Crystal record: BiTeO (I4/mmm)

This crystal was derived from BiSeO (I4/mmm) by replacing Se by Te.

How was it computed?
The geometry is from r2SCAN (our DFT code, 500 eV cutoff) under symmetry constraints. Values from PBEsol (our DFT code), the machine-learned potential SevenNet-0 and the hybrid HSE06 (our DFT code) follow a separate relaxation.

Computing times, on virtual CPUs of a shared AMD EPYC server
Method | k-points | One run
r2SCAN (our DFT code) | 10×10×10 | 71 s on 1 CPU
r2SCAN (VASP) | 10×10×10 | not given
PBEsol (our DFT code) | 10×10×10 | 37 s on 1 CPU
r2SCAN+D4 (our DFT code) | 10×10×10 | 44 s on 1 CPU
HSE06 (our DFT code) | 10×10×10 | 40 s on 16 CPUs
SevenNet-0 | n/a | under 1 s on 1 CPU
One run is the wall time to compute the 6-atom cell from scratch, at fixed geometry with those k-points, plus any analysis of its bands, orbitals and charges, which differs between methods.

A machine-learned potential finds that this structure, once disturbed, distorts and gains at least 6 meV per atom. The density of states is a broadened average over interpolated bands, and can be 20% or more from the value at the Fermi level itself.

Where are the atoms?
{"space_group": "I4/mmm (No. 139)", "abc_angstrom": [4.102, 4.102, 16.962], "angles": [90, 90, 90], "sites": [["O", "4d", 0, 0.5, 0.25], ["Te", "4e", 0, 0, 0.4197], ["Bi", "4e", 0, 0, 0.1785]]}

What does the calculation predict?
Property | r2SCAN | PBEsol | SevenNet-0 | HSE06
Formation energy (eV/atom) | −0.704 | −0.694 | −0.780 | −0.595
Volume per atom (Å³) | 23.79 | 23.25 | 24.68 | 23.46
Bulk modulus (GPa) | n/a | 70 | n/a | n/a
Density of states at E_F (states/eV per atom) | 0.09 | 0.14 | n/a | n/a
Shear modulus (GPa) | n/a | 15 | n/a | n/a
Highest phonon at Γ (cm⁻¹) | n/a | 352 | 342 | n/a

It has no band gap in r2SCAN, and the states at the Fermi level are mainly Te p and Bi p.

What is known of its stability?
At 0 K, PBEsol finds no imaginary vibration at the zone centre, though SevenNet-0 finds almost no stiffness against one strain.